Relaxed structures from a DFT study of Zr on Hf's site in HfO2 (Pca21)

They can include metastable forms and reference structures, such as a clean host or a free molecule. Learned potentials proposed many of the starting structures, and made any amorphous part.

A periodic cell (Hf31O64Zr, charge -1, net moment 1 μB), relaxed in DD-RSH-CAM:
96
Lattice="10.4923 0 0 5.2462 -10.0601 0 5.2462 0 -10.1175" pbc="T T T"
Hf 15.9 -8.89 -10.11
Hf 13.285 -6.202 -10.101
Hf 18.543 -6.21 -10.113
Hf 10.657 -3.858 -10.103
Hf 15.914 -3.858 -10.102
Hf 8.042 -1.175 -10.1
Hf 13.282 -1.185 -10.096
O 11.885 -0.195 -8.852
O 14.524 -9.884 -8.85
O 19.73 -9.908 -8.846
O 11.909 -5.204 -8.847
O 17.154 -5.217 -8.839
O 9.281 -4.852 -8.844
O 14.533 -4.856 -8.845
O 6.667 -0.199 -8.817
O 11.24 -7.851 -8.279
O 16.453 -7.887 -8.317
O 8.588 -7.214 -8.319
O 13.843 -7.212 -8.32
O 5.953 -2.859 -8.3
O 11.203 -2.854 -8.306
O 8.588 -2.192 -8.294
O 13.828 -2.199 -8.305
Hf 12.929 -8.874 -7.575
Hf 18.195 -8.899 -7.599
Hf 10.324 -6.217 -7.574
Hf 15.572 -6.211 -7.577
Hf 7.695 -3.861 -7.567
Hf 12.943 -3.859 -7.568
Hf 5.071 -1.162 -7.586
Hf 10.315 -1.172 -7.575
O 9.074 -9.878 -6.315
O 14.316 -9.885 -6.325
O 6.445 -5.21 -6.309
O 11.694 -5.208 -6.31
O 9.066 -4.854 -6.307
O 14.319 -4.85 -6.317
O 6.442 -0.179 -6.302
O 11.705 -0.186 -6.322
O 7.162 -7.88 -5.816
O 12.404 -7.886 -5.762
O 9.779 -7.207 -5.776
O 15.014 -7.21 -5.802
O 12.401 -2.853 -5.772
O 7.154 -2.846 -5.779
O 4.529 -2.172 -5.778
O 9.782 -2.178 -5.777
Hf 15.911 -8.876 -5.067
Hf 10.656 -8.884 -5.033
Hf 8.031 -6.219 -5.03
Hf 13.286 -6.205 -5.043
Hf 10.658 -3.852 -5.031
Hf 5.415 -3.848 -5.041
Hf 8.042 -1.167 -5.043
Hf 13.281 -1.167 -5.037
O 9.281 -9.889 -3.791
O 14.534 -9.863 -3.797
O 6.674 -5.181 -3.785
O 11.91 -5.208 -3.785
O 9.289 -4.856 -3.783
O 14.536 -4.853 -3.788
O 6.665 -0.178 -3.782
O 11.886 -0.162 -3.789
O 5.985 -7.81 -3.354
O 8.59 -7.223 -3.258
O 13.825 -7.208 -3.258
O 5.958 -2.84 -3.251
O 8.588 -2.179 -3.262
O 11.206 -7.885 -3.244
O 11.204 -2.846 -3.242
O 3.331 -2.177 -3.245
Hf 7.647 -8.877 -2.478
Hf 12.954 -8.888 -2.515
Hf 5.069 -6.21 -2.506
Hf 10.321 -6.211 -2.513
Hf 7.705 -3.845 -2.513
Hf 12.938 -3.849 -2.505
Hf 5.07 -1.16 -2.511
Hf 10.325 -1.15 -2.507
O 9.095 -9.864 -1.258
O 14.289 -9.938 -1.281
O 6.454 -5.206 -1.26
O 11.703 -5.225 -1.259
O 9.076 -4.854 -1.26
O 3.835 -4.822 -1.261
O 6.449 -0.182 -1.257
O 1.298 -0.325 -1.237
O 7.196 -7.868 -0.74
O 12.406 -7.897 -0.719
O 4.51 -7.164 -0.736
O 9.794 -7.196 -0.719
O 1.932 -2.901 -0.685
O 7.15 -2.859 -0.723
O 4.538 -2.175 -0.72
O 9.778 -2.197 -0.72
Zr 5.427 -8.906 -0.025

A periodic cell (Hf31O64Zr, charge -2), relaxed in DD-RSH-CAM:
96
Lattice="10.4923 0 0 5.2462 -10.0601 0 5.2462 0 -10.1175" pbc="T T T"
Hf 15.885 -8.874 -10.082
Hf 13.261 -6.179 -10.109
Hf 10.641 -3.906 -10.114
Hf 15.928 -3.883 -10.106
Hf 13.254 -1.198 -10.094
Hf 8 -1.148 -10.094
Zr 10.593 -8.624 -9.958
Hf 18.726 -6.266 -10.025
O 17.152 -5.234 -8.869
O 11.937 -5.141 -8.852
O 14.529 -4.845 -8.864
O 14.507 -9.872 -8.827
O 19.733 -9.849 -8.829
O 9.195 -4.697 -8.801
O 6.639 -0.167 -8.821
O 11.876 -0.2 -8.827
O 16.405 -7.922 -8.264
O 13.793 -7.194 -8.315
O 5.948 -2.849 -8.302
O 11.202 -2.834 -8.311
O 13.836 -2.155 -8.293
O 8.54 -2.125 -8.271
O 8.507 -7.213 -8.191
O 11.204 -7.965 -8.096
Hf 10.305 -6.199 -7.679
Hf 15.582 -6.198 -7.606
Hf 7.683 -3.848 -7.573
Hf 12.95 -3.822 -7.571
Hf 10.299 -1.189 -7.569
Hf 5.087 -1.133 -7.583
Hf 12.959 -8.903 -7.539
Hf 18.16 -8.924 -7.544
O 11.709 -5.193 -6.358
O 14.349 -4.821 -6.35
O 9.079 -9.882 -6.295
O 14.328 -9.882 -6.275
O 6.455 -5.202 -6.336
O 9.077 -4.857 -6.312
O 6.463 -0.195 -6.271
O 11.691 -0.192 -6.299
O 7.16 -7.898 -5.765
O 15.041 -7.195 -5.829
O 7.168 -2.842 -5.75
O 12.413 -2.846 -5.769
O 4.542 -2.168 -5.783
O 9.784 -2.184 -5.776
O 12.431 -7.895 -5.749
O 9.8 -7.209 -5.732
Hf 8.069 -6.231 -5.055
Hf 13.276 -6.178 -5.123
Hf 10.66 -3.865 -5.059
Hf 5.433 -3.837 -5.063
Hf 10.704 -8.864 -4.999
Hf 15.903 -8.875 -5.042
Hf 8.045 -1.16 -4.985
Hf 13.303 -1.174 -5.019
O 9.318 -9.882 -3.76
O 6.67 -5.191 -3.822
O 11.915 -5.198 -3.824
O 9.294 -4.855 -3.788
O 14.526 -4.821 -3.813
O 11.94 -0.16 -3.784
O 14.595 -9.882 -3.748
O 6.724 -0.139 -3.728
O 13.821 -7.192 -3.438
O 5.992 -7.846 -3.309
O 5.961 -2.832 -3.257
O 11.217 -2.844 -3.253
O 11.231 -7.866 -3.191
O 8.581 -7.208 -3.232
O 3.343 -2.171 -3.236
O 8.598 -2.201 -3.247
Hf 5.044 -6.208 -2.6
Hf 7.671 -8.889 -2.492
Hf 10.324 -6.199 -2.508
Hf 7.696 -3.86 -2.532
Hf 12.932 -3.854 -2.517
Hf 5.101 -1.159 -2.479
Hf 13.051 -8.759 -2.39
Hf 10.334 -1.166 -2.448
O 14.241 -10.02 -1.255
O 6.443 -5.238 -1.302
O 11.684 -5.171 -1.31
O 3.875 -4.886 -1.263
O 9.058 -4.85 -1.266
O 1.216 -0.163 -1.254
O 9.058 -9.862 -1.234
O 14.703 -7.538 -1.209
O 6.416 -0.158 -1.214
O 7.091 -7.843 -0.706
O 9.745 -7.196 -0.711
O 7.129 -2.869 -0.741
O 1.915 -2.846 -0.722
O 4.518 -2.182 -0.706
O 9.773 -2.223 -0.695
O 12.348 -7.864 -0.623

A periodic cell (Hf31O64Zr, charge -3, net moment 1 μB), relaxed in DD-RSH-CAM:
96
Lattice="10.4923 0 0 5.2462 -10.0601 0 5.2462 0 -10.1175" pbc="T T T"
Hf 15.887 -8.88 -10.099
Hf 15.922 -3.893 -10.111
Hf 13.253 -1.197 -10.088
Hf 7.986 -1.139 -10.101
Zr 10.501 -8.595 -9.927
Hf 18.833 -6.414 -9.949
O 17.144 -5.237 -8.893
O 11.929 -5.149 -8.872
O 14.522 -4.853 -8.873
O 14.502 -9.874 -8.834
O 19.709 -9.889 -8.771
O 9.227 -4.724 -8.807
O 6.635 -0.194 -8.806
O 11.866 -0.201 -8.84
O 16.416 -7.925 -8.282
O 13.787 -7.201 -8.319
O 5.952 -2.862 -8.291
O 11.205 -2.834 -8.32
O 13.844 -2.178 -8.3
O 8.553 -2.142 -8.276
O 11.18 -7.979 -8.048
O 8.417 -7.051 -7.899
Hf 10.304 -6.206 -7.625
Hf 15.597 -6.195 -7.633
Hf 7.693 -3.877 -7.605
Hf 12.95 -3.834 -7.59
Hf 10.302 -1.185 -7.578
Hf 5.095 -1.146 -7.573
Hf 12.949 -8.909 -7.548
Hf 18.177 -8.909 -7.542
O 6.468 -5.207 -6.35
O 11.732 -5.185 -6.364
O 14.366 -4.812 -6.365
O 9.093 -9.867 -6.271
O 14.33 -9.88 -6.283
O 9.104 -4.809 -6.297
O 6.473 -0.203 -6.266
O 11.702 -0.182 -6.321
O 15.059 -7.185 -5.847
O 7.174 -2.844 -5.763
O 12.42 -2.837 -5.785
O 4.546 -2.162 -5.771
O 9.802 -2.161 -5.767
O 7.169 -7.928 -5.719
O 12.446 -7.901 -5.75
O 9.849 -7.169 -5.646
Hf 8.078 -6.232 -5.087
Hf 13.286 -6.174 -5.141
Hf 10.671 -3.858 -5.056
Hf 5.444 -3.838 -5.077
Hf 10.717 -8.87 -4.99
Hf 15.906 -8.87 -5.046
Hf 8.049 -1.165 -4.994
Hf 13.303 -1.169 -5.011
O 9.323 -9.885 -3.754
O 6.68 -5.187 -3.843
O 11.924 -5.196 -3.844
O 9.293 -4.842 -3.787
O 14.525 -4.809 -3.826
O 11.935 -0.15 -3.8
O 14.595 -9.883 -3.745
O 6.729 -0.139 -3.735
O 13.818 -7.192 -3.474
O 5.984 -7.845 -3.318
O 5.957 -2.833 -3.266
O 11.223 -2.83 -3.264
O 8.593 -2.2 -3.251
O 11.234 -7.874 -3.182
O 8.561 -7.201 -3.234
O 3.333 -2.17 -3.227
Hf 5.037 -6.193 -2.615
Hf 7.654 -8.877 -2.485
Hf 10.305 -6.203 -2.524
Hf 7.694 -3.863 -2.538
Hf 12.926 -3.872 -2.493
Hf 5.097 -1.161 -2.485
Hf 13.062 -8.745 -2.4
Hf 10.338 -1.166 -2.448
O 11.589 -5.103 -1.375
O 14.73 -7.514 -1.283
O 6.418 -5.222 -1.315
O 3.855 -4.919 -1.25
O 9.012 -4.864 -1.269
O 1.25 -0.217 -1.28
O 14.242 -10.007 -1.239
O 9.066 -9.856 -1.235
O 6.419 -0.169 -1.223
O 12.337 -7.869 -0.653
O 7.077 -7.833 -0.734
O 9.742 -7.198 -0.715
O 1.923 -2.857 -0.701
O 7.126 -2.862 -0.743
O 4.515 -2.183 -0.715
O 9.769 -2.225 -0.705
Hf 7.996 -6.197 -0.006
Hf 5.383 -3.897 -0.006

A periodic cell (Hf31O64Zr, charge -4), relaxed in DD-RSH-CAM:
96
Lattice="10.4923 0 0 5.2462 -10.0601 0 5.2462 0 -10.1175" pbc="T T T"
Hf 15.901 -3.884 -10.109
Hf 13.252 -1.216 -10.084
Hf 7.994 -1.136 -10.103
Zr 10.381 -8.598 -9.856
Hf 18.755 -6.51 -9.811
O 11.902 -5.168 -8.876
O 17.122 -5.226 -8.901
O 14.509 -4.866 -8.873
O 11.877 -0.197 -8.86
O 19.771 -10.021 -8.757
O 14.524 -9.865 -8.842
O 9.23 -4.721 -8.813
O 6.663 -0.2 -8.799
O 16.466 -7.875 -8.343
O 13.782 -7.205 -8.314
O 5.968 -2.877 -8.291
O 11.207 -2.836 -8.328
O 13.856 -2.226 -8.306
O 8.568 -2.14 -8.266
O 11.146 -8 -7.987
O 8.338 -6.837 -7.652
Hf 12.958 -8.917 -7.554
Hf 18.282 -8.827 -7.628
Hf 10.29 -6.198 -7.591
Hf 15.598 -6.186 -7.635
Hf 7.714 -3.885 -7.607
Hf 12.938 -3.849 -7.594
Hf 10.333 -1.171 -7.582
Hf 5.134 -1.192 -7.547
O 6.465 -5.188 -6.354
O 11.745 -5.187 -6.353
O 14.37 -4.811 -6.365
O 14.355 -9.872 -6.301
O 9.136 -9.847 -6.288
O 9.142 -4.74 -6.271
O 6.511 -0.221 -6.269
O 11.734 -0.187 -6.341
O 15.074 -7.188 -5.86
O 12.469 -7.91 -5.755
O 7.179 -2.84 -5.765
O 12.43 -2.833 -5.793
O 4.551 -2.163 -5.755
O 9.827 -2.14 -5.756
O 7.177 -7.943 -5.695
O 9.885 -7.145 -5.616
Hf 15.937 -8.878 -5.065
Hf 8.088 -6.238 -5.138
Hf 13.292 -6.176 -5.143
Hf 5.452 -3.845 -5.066
Hf 10.723 -8.879 -5.02
Hf 10.687 -3.847 -5.036
Hf 8.074 -1.167 -5.003
Hf 13.304 -1.143 -5.038
O 6.699 -5.192 -3.854
O 9.331 -9.895 -3.774
O 14.605 -9.897 -3.764
O 11.953 -5.189 -3.838
O 9.317 -4.858 -3.77
O 14.537 -4.824 -3.829
O 11.946 -0.142 -3.807
O 6.733 -0.147 -3.744
O 13.82 -7.204 -3.48
O 5.958 -7.861 -3.295
O 11.214 -7.883 -3.253
O 5.957 -2.841 -3.261
O 11.229 -2.814 -3.261
O 8.594 -2.215 -3.258
O 8.544 -7.208 -3.235
O 3.333 -2.174 -3.234
Hf 5.011 -6.208 -2.593
Hf 7.633 -8.866 -2.467
Hf 10.303 -6.242 -2.511
Hf 7.7 -3.879 -2.544
Hf 12.935 -3.872 -2.47
Hf 5.09 -1.164 -2.501
Hf 10.341 -1.163 -2.457
Hf 13.033 -8.739 -2.422
O 11.528 -5.048 -1.396
O 6.394 -5.235 -1.31
O 3.837 -4.925 -1.251
O 8.978 -4.88 -1.258
O 1.276 -0.267 -1.297
O 14.227 -10.002 -1.241
O 9.076 -9.852 -1.245
O 14.69 -7.488 -1.234
O 6.43 -0.16 -1.239
O 12.201 -7.729 -0.854
O 7.014 -7.843 -0.708
O 9.679 -7.225 -0.724
O 1.931 -2.864 -0.674
O 7.12 -2.87 -0.747
O 4.516 -2.18 -0.726
O 9.763 -2.229 -0.725
Hf 10.675 -8.875 0.001
Hf 7.972 -6.217 -0.008
Hf 5.358 -3.9 -0.018

A periodic cell (Hf31O64Zr, charge +1, net moment 1 μB), relaxed in DD-RSH-CAM:
96
Lattice="10.4923 0 0 5.2462 -10.0601 0 5.2462 0 -10.1175" pbc="T T T"
Zr 10.569 -8.947 -10.062
Hf 15.903 -8.874 -10.096
Hf 18.54 -6.202 -10.097
Hf 13.358 -6.059 -10.062
Hf 10.66 -3.856 -10.101
Hf 15.946 -3.827 -10.11
Hf 8.036 -1.166 -10.101
Hf 13.254 -1.202 -10.092
O 6.658 -0.169 -8.856
O 14.529 -9.875 -8.848
O 19.759 -9.911 -8.828
O 11.922 -5.184 -8.831
O 17.176 -5.206 -8.849
O 9.299 -4.862 -8.846
O 14.556 -4.829 -8.84
O 11.903 -0.168 -8.848
O 11.206 -7.89 -8.319
O 16.456 -7.874 -8.31
O 8.6 -7.238 -8.337
O 13.83 -7.198 -8.334
O 5.973 -2.852 -8.311
O 11.204 -2.839 -8.325
O 8.581 -2.178 -8.322
O 13.823 -2.186 -8.301
Hf 12.942 -8.873 -7.575
Hf 18.18 -8.887 -7.56
Hf 10.329 -6.216 -7.571
Hf 15.578 -6.211 -7.558
Hf 7.712 -3.853 -7.566
Hf 5.08 -1.198 -7.556
Hf 10.314 -1.174 -7.576
Hf 12.933 -3.837 -7.542
O 9.073 -9.891 -6.315
O 14.316 -9.879 -6.313
O 6.454 -5.213 -6.317
O 11.689 -5.211 -6.307
O 9.072 -4.863 -6.315
O 14.317 -4.858 -6.317
O 6.453 -0.182 -6.321
O 11.689 -0.181 -6.321
O 7.146 -7.893 -5.772
O 12.396 -7.883 -5.785
O 9.768 -7.221 -5.796
O 15.019 -7.213 -5.784
O 7.149 -2.855 -5.778
O 12.384 -2.859 -5.775
O 4.526 -2.193 -5.786
O 9.768 -2.185 -5.79
Hf 10.664 -8.886 -5.054
Hf 13.281 -1.196 -5.063
Hf 15.887 -8.894 -5.048
Hf 8.039 -6.216 -5.043
Hf 13.276 -6.207 -5.042
Hf 5.413 -3.865 -5.047
Hf 10.644 -3.858 -5.035
Hf 8.036 -1.179 -5.043
O 9.276 -9.89 -3.797
O 14.529 -9.885 -3.775
O 6.652 -5.216 -3.789
O 11.902 -5.214 -3.783
O 9.276 -4.865 -3.783
O 14.523 -4.852 -3.791
O 6.653 -0.186 -3.788
O 11.901 -0.203 -3.814
O 11.206 -7.883 -3.257
O 8.593 -7.227 -3.265
O 13.84 -7.214 -3.251
O 3.333 -2.175 -3.256
O 8.585 -2.184 -3.251
O 5.985 -7.893 -3.236
O 5.957 -2.86 -3.248
O 11.199 -2.856 -3.244
Hf 7.722 -8.94 -2.619
Hf 12.935 -8.888 -2.518
Hf 5.084 -6.208 -2.535
Hf 10.328 -6.21 -2.516
Hf 7.7 -3.858 -2.532
Hf 12.948 -3.857 -2.523
Hf 5.078 -1.189 -2.515
Hf 10.315 -1.181 -2.502
O 9.034 -9.845 -1.256
O 11.715 -5.212 -1.256
O 3.851 -4.865 -1.262
O 9.119 -4.797 -1.257
O 6.424 -0.171 -1.255
O 1.192 -0.122 -1.266
O 14.281 -9.899 -1.24
O 6.497 -5.254 -1.246
O 12.404 -7.871 -0.728
O 7.162 -7.819 -0.749
O 4.614 -7.234 -0.732
O 9.736 -7.2 -0.718
O 7.153 -2.873 -0.733
O 1.917 -2.838 -0.739
O 4.533 -2.169 -0.723
O 9.787 -2.155 -0.7
